Relaxed structures: CaAl2B2O7

In CaAl2B2O7, one Al atom in 8 was replaced by Ga, Ge or In. All runs used one cell of 48 atoms, in which the atoms and the lattice relaxed.

CaAl2B2O7 (R32), relaxed in HSE06 (our DFT code):
{"group": "R32", "cell": {"a": 4.803, "c": 23.658}, "sites": [["Al", "6c", 0, 0, 0.4292], ["B", "6c", 0, 0, 0.2672], ["Ca", "3a", 0, 0, 0], ["O", "3b", 0, 0, 0.5], ["O", "18f", 0.0317, 0.4023, 0.9359]]}

CaAl2B2O7 (R32), relaxed in SG4 (VASP):
{"group": "R32", "cell": {"a": 4.81, "c": 23.606}, "sites": [["Al", "6c", 0, 0, 0.4288], ["B", "6c", 0, 0, 0.2678], ["Ca", "3a", 0, 0, 0], ["O", "3b", 0, 0, 0.5], ["O", "18f", 0.0316, 0.4001, 0.9363]]}

Ga substituting for Al in CaAl2B2O7 (R32), 1 in 8, relaxed in HSE06 (our DFT code):
{"group": "R3", "cell": {"a": 9.619, "c": 23.748}, "sites": [["Al", "3a", 0, 0, 0.073], ["Al", "9b", 0.1657, 0.3346, 0.2626], ["Al", "9b", 0.1665, 0.8321, 0.4038], ["B", "3a", 0, 0, 0.2332], ["B", "3a", 0, 0, 0.7669], ["B", "9b", 0.0027, 0.5035, 0.2323], ["B", "9b", 0.1664, 0.3342, 0.1007], ["Ca", "3a", 0, 0, 0.499], ["Ca", "9b", 0.1667, 0.3356, 0.8333], ["Ga", "3a", 0, 0, 0.9296], ["O", "3a", 0, 0, 0.0027], ["O", "9b", 0.0137, 0.8166, 0.5637], ["O", "9b", 0.0172, 0.3691, 0.2313], ["O", "9b", 0.0215, 0.8697, 0.231], ["O", "9b", 0.0348, 0.3536, 0.1026], ["O", "9b", 0.0366, 0.8536, 0.1041], ["O", "9b", 0.1479, 0.6826, 0.1018], ["O", "9b", 0.1501, 0.1331, 0.7688], ["O", "9b", 0.1671, 0.3349, 0.3332], ["O", "9b", 0.1765, 0.6975, 0.5626]]}

Ga substituting for Al in CaAl2B2O7 (R32), 1 in 8, relaxed in PBEsol (our DFT code):
{"group": "R3", "cell": {"a": 9.621, "c": 23.671}, "sites": [["Al", "3a", 0, 0, 0.0732], ["Al", "9b", 0.1659, 0.3347, 0.2621], ["Al", "9b", 0.1665, 0.8319, 0.4043], ["B", "3a", 0, 0, 0.2324], ["B", "3a", 0, 0, 0.7677], ["B", "9b", 0.0026, 0.5033, 0.2317], ["B", "9b", 0.1664, 0.3343, 0.1014], ["Ca", "3a", 0, 0, 0.4989], ["Ca", "9b", 0.1667, 0.3358, 0.8333], ["Ga", "3a", 0, 0, 0.929], ["O", "3a", 0, 0, 0.0025], ["O", "9b", 0.0139, 0.8185, 0.5631], ["O", "9b", 0.0152, 0.3671, 0.2308], ["O", "9b", 0.0197, 0.8679, 0.2304], ["O", "9b", 0.033, 0.3517, 0.1032], ["O", "9b", 0.0348, 0.8517, 0.1045], ["O", "9b", 0.1498, 0.6827, 0.1023], ["O", "9b", 0.15, 0.135, 0.7695], ["O", "9b", 0.1675, 0.3353, 0.3332], ["O", "9b", 0.1744, 0.6955, 0.5623]]}

Ga substituting for Al in CaAl2B2O7 (R32), 1 in 8, relaxed in r2SCAN (our DFT code):
{"group": "R3", "cell": {"a": 9.616, "c": 23.682}, "sites": [["Al", "3a", 0, 0, 0.9269], ["Al", "9b", 0.0013, 0.5015, 0.9292], ["Al", "9b", 0.0014, 0.4991, 0.071], ["B", "3a", 0, 0, 0.2327], ["B", "3a", 0, 0, 0.7671], ["B", "9b", 0.001, 0.4996, 0.2323], ["B", "9b", 0.1658, 0.8299, 0.1013], ["Ca", "3a", 0, 0, 0.5011], ["Ca", "9b", 0.0027, 0.5, 0.5001], ["Ga", "3a", 0, 0, 0.0708], ["O", "3a", 0, 0, 0.9975], ["O", "9b", 0.0019, 0.5008, 0.0001], ["O", "9b", 0.0142, 0.3134, 0.5637], ["O", "9b", 0.0159, 0.8151, 0.5646], ["O", "9b", 0.0162, 0.8661, 0.2308], ["O", "9b", 0.03, 0.8424, 0.1042], ["O", "9b", 0.0351, 0.3498, 0.1022], ["O", "9b", 0.1504, 0.6802, 0.1033], ["O", "9b", 0.152, 0.1307, 0.7693], ["O", "9b", 0.1829, 0.1467, 0.8958]]}

Ge substituting for Al in CaAl2B2O7 (R32), 1 in 8, spin-polarized, relaxed in HSE06 (our DFT code):
{"group": "R3", "cell": {"a": 9.632, "c": 23.918}, "sites": [["Al", "3a", 0, 0, 0.0769], ["Al", "9b", 0.1657, 0.8315, 0.4033], ["Al", "9b", 0.1661, 0.3338, 0.2629], ["B", "3a", 0, 0, 0.2337], ["B", "3a", 0, 0, 0.7652], ["B", "9b", 0.0062, 0.5043, 0.2311], ["B", "9b", 0.1664, 0.3354, 0.1015], ["Ca", "3a", 0, 0, 0.4992], ["Ca", "9b", 0.1644, 0.3345, 0.8329], ["Ge", "3a", 0, 0, 0.9322], ["O", "3a", 0, 0, 0.0063], ["O", "9b", 0.0011, 0.5005, 0.9998], ["O", "9b", 0.0131, 0.8189, 0.5646], ["O", "9b", 0.0169, 0.3143, 0.5644], ["O", "9b", 0.0198, 0.8687, 0.2315], ["O", "9b", 0.0352, 0.3549, 0.1024], ["O", "9b", 0.0387, 0.8547, 0.1065], ["O", "9b", 0.1478, 0.6824, 0.1019], ["O", "9b", 0.1494, 0.1339, 0.7671], ["O", "9b", 0.1758, 0.7003, 0.559]]}

Ge substituting for Al in CaAl2B2O7 (R32), 1 in 8, spin-polarized, relaxed in PBEsol (our DFT code):
{"group": "R3", "cell": {"a": 9.638, "c": 23.826}, "sites": [["Al", "3a", 0, 0, 0.577], ["Al", "9b", 0.1657, 0.8312, 0.9039], ["Al", "9b", 0.166, 0.334, 0.7624], ["B", "3a", 0, 0, 0.2662], ["B", "3a", 0, 0, 0.7328], ["B", "9b", 0.0066, 0.5048, 0.7305], ["B", "9b", 0.1664, 0.3356, 0.6021], ["Ca", "3a", 0, 0, 0.999], ["Ca", "9b", 0.1647, 0.3354, 0.3329], ["Ge", "3a", 0, 0, 0.4313], ["O", "3a", 0, 0, 0.5058], ["O", "9b", 0.0009, 0.5005, 0.4998], ["O", "9b", 0.0129, 0.8213, 0.0641], ["O", "9b", 0.0168, 0.3676, 0.7306], ["O", "9b", 0.0187, 0.8673, 0.7307], ["O", "9b", 0.0335, 0.3532, 0.603], ["O", "9b", 0.037, 0.8529, 0.6067], ["O", "9b", 0.1492, 0.1358, 0.2679], ["O", "9b", 0.1496, 0.6824, 0.6025], ["O", "9b", 0.172, 0.6977, 0.0588]]}

In substituting for Al in CaAl2B2O7 (R32), 1 in 8, relaxed in HSE06 (our DFT code):
{"group": "R3", "cell": {"a": 9.658, "c": 24.014}, "sites": [["Al", "3a", 0, 0, 0.4204], ["Al", "9b", 0.0036, 0.5045, 0.4305], ["Al", "9b", 0.0041, 0.4977, 0.5707], ["B", "3a", 0, 0, 0.2649], ["B", "3a", 0, 0, 0.7345], ["B", "9b", 0.0031, 0.4985, 0.7317], ["B", "9b", 0.1655, 0.8218, 0.6032], ["Ca", "3a", 0, 0, 0.0036], ["Ca", "9b", 0.0071, 0.4993, 0.0003], ["In", "3a", 0, 0, 0.5687], ["O", "3a", 0, 0, 0.4893], ["O", "9b", 0.0058, 0.5017, 0.5006], ["O", "9b", 0.0108, 0.3086, 0.0641], ["O", "9b", 0.0131, 0.8649, 0.7327], ["O", "9b", 0.0166, 0.814, 0.0669], ["O", "9b", 0.0283, 0.8286, 0.6083], ["O", "9b", 0.0394, 0.3499, 0.6018], ["O", "9b", 0.1531, 0.1271, 0.2675], ["O", "9b", 0.1545, 0.6751, 0.604], ["O", "9b", 0.185, 0.1411, 0.3905]]}

In substituting for Al in CaAl2B2O7 (R32), 1 in 8, relaxed in PBEsol (our DFT code):
{"group": "R3", "cell": {"a": 9.66, "c": 23.928}, "sites": [["Al", "3a", 0, 0, 0.0798], ["Al", "9b", 0.1648, 0.3376, 0.2621], ["Al", "9b", 0.1657, 0.8283, 0.4033], ["B", "3a", 0, 0, 0.2343], ["B", "3a", 0, 0, 0.7666], ["B", "9b", 0.0106, 0.5114, 0.2295], ["B", "9b", 0.1651, 0.3367, 0.1023], ["Ca", "3a", 0, 0, 0.4961], ["Ca", "9b", 0.1659, 0.3409, 0.8331], ["In", "3a", 0, 0, 0.9305], ["O", "3a", 0, 0, 0.0105], ["O", "9b", 0.0086, 0.8232, 0.562], ["O", "9b", 0.0147, 0.3709, 0.231], ["O", "9b", 0.0239, 0.8709, 0.2319], ["O", "9b", 0.0337, 0.3565, 0.1031], ["O", "9b", 0.0423, 0.8572, 0.1098], ["O", "9b", 0.148, 0.1372, 0.7682], ["O", "9b", 0.1493, 0.6833, 0.1002], ["O", "9b", 0.1593, 0.6931, 0.5581], ["O", "9b", 0.1693, 0.3399, 0.3327]]}

In substituting for Al in CaAl2B2O7 (R32), 1 in 8, relaxed in r2SCAN (our DFT code):
{"group": "R3", "cell": {"a": 9.654, "c": 23.951}, "sites": [["Al", "3a", 0, 0, 0.08], ["Al", "9b", 0.1646, 0.3379, 0.2624], ["Al", "9b", 0.1653, 0.8276, 0.403], ["B", "3a", 0, 0, 0.2349], ["B", "3a", 0, 0, 0.7661], ["B", "9b", 0.0106, 0.5118, 0.2297], ["B", "9b", 0.1646, 0.3368, 0.102], ["Ca", "3a", 0, 0, 0.4959], ["Ca", "9b", 0.1659, 0.3415, 0.8331], ["In", "3a", 0, 0, 0.9309], ["O", "3a", 0, 0, 0.0108], ["O", "9b", 0.0082, 0.8218, 0.5621], ["O", "9b", 0.0158, 0.3721, 0.2315], ["O", "9b", 0.0257, 0.8724, 0.2324], ["O", "9b", 0.0348, 0.3586, 0.1029], ["O", "9b", 0.0447, 0.8597, 0.1099], ["O", "9b", 0.1479, 0.1366, 0.7677], ["O", "9b", 0.148, 0.6835, 0.0997], ["O", "9b", 0.1606, 0.694, 0.558], ["O", "9b", 0.1695, 0.3404, 0.3327]]}

In substituting for Al in CaAl2B2O7 (R32), 1 in 8, relaxed in SG4 (VASP):
{"group": "R3", "cell": {"a": 9.672, "c": 23.952}, "sites": [["Al", "3a", 0, 0, 0.0799], ["Al", "9b", 0.1646, 0.3379, 0.2622], ["Al", "9b", 0.1656, 0.828, 0.4032], ["B", "3a", 0, 0, 0.2345], ["B", "3a", 0, 0, 0.7663], ["B", "9b", 0.0106, 0.5118, 0.2296], ["B", "9b", 0.1649, 0.3368, 0.1022], ["Ca", "3a", 0, 0, 0.496], ["Ca", "9b", 0.1661, 0.3414, 0.8331], ["In", "3a", 0, 0, 0.9307], ["O", "3a", 0, 0, 0.0107], ["O", "9b", 0.0082, 0.8224, 0.5621], ["O", "9b", 0.0153, 0.3718, 0.2313], ["O", "9b", 0.0255, 0.8722, 0.2321], ["O", "9b", 0.0345, 0.3578, 0.103], ["O", "9b", 0.0436, 0.8586, 0.1099], ["O", "9b", 0.1479, 0.1367, 0.7679], ["O", "9b", 0.1484, 0.6833, 0.0999], ["O", "9b", 0.1596, 0.6932, 0.5581], ["O", "9b", 0.1692, 0.3402, 0.3327]]}
